Crystal record: Mg3HgSe4 (Pm-3m)

Mg3HgSe4 was derived from CdTe (P3121) by replacing Te by Se, then replacing Cd by Mg, then replacing 25% of the Mg by Hg in an ordered pattern.

How was it computed?
Structure relaxed by r2SCAN in our DFT code. Relaxed separately: the hybrid HSE06 (our DFT code) and PBEsol (our DFT code).

Computing times, on virtual CPUs of a shared AMD EPYC server
Method | k-points | One run
r2SCAN (our DFT code) | 6×6×6 | 39 s on 1 CPU
r2SCAN (VASP) | 6×6×6 | not given
PBEsol (our DFT code) | 6×6×6 | 19 s on 1 CPU
MS2 (VASP) | 6×6×6 | not given
M06-SX (VASP) | 4×4×4 | not given
HSE06 (our DFT code) | 6×6×6 | 30 s on 6 CPUs
One run is the wall time to compute the 8-atom cell from scratch, at fixed geometry with those k-points, plus any analysis of its bands, orbitals and charges, which differs between methods.

HSE06 tends to make a metal's bands too wide and its moments too large, so a GGA is often nearer to measurement. The density of states is a broadened average over interpolated bands, and can be 20% or more from the value at the Fermi level itself.

Where are the atoms?
The crystal is cubic (Pm-3m). Its primitive cell in JSON:
{"lattice_angstrom": [[-3.9335, -2.271, 3.2117], [3.9335, -2.271, 3.2117], [0.0, 4.5421, 3.2117]], "species": ["Hg", "Mg", "Mg", "Mg", "Se", "Se", "Se", "Se"], "fractional": [[0.6667, 0.0, 0.3333], [0.6667, 0.5, 0.8333], [0.1667, 0.0, 0.8333], [0.1667, 0.5, 0.3333], [0.6667, 0.5, 0.3333], [0.6667, 0.0, 0.8333], [0.1667, 0.5, 0.8333], [0.1667, 0.0, 0.3333]]}

What is known of its stability?
At 0 K, r2SCAN finds no imaginary vibration at the zone centre. Its r2SCAN energy of mixing from MgSe and HgSe in the Fm-3m structure is +33 meV/atom.

What does the calculation predict?
Formation energy (eV/atom): r2SCAN gives −1.092, HSE06 gives −1.046, PBEsol gives −0.951
Volume per atom (Å³): r2SCAN gives 21.52, HSE06 gives 21.42, PBEsol gives 21.12
Bulk modulus (GPa): HSE06 gives 68, PBEsol gives 68
Density of states within 0.4 eV of E_F (states/eV per atom): r2SCAN gives 0.10, HSE06 gives 0.08, PBEsol gives 0.11

It has no band gap in r2SCAN, and the states at the Fermi level are mainly Se p and Hg s. It has none in HSE06 either.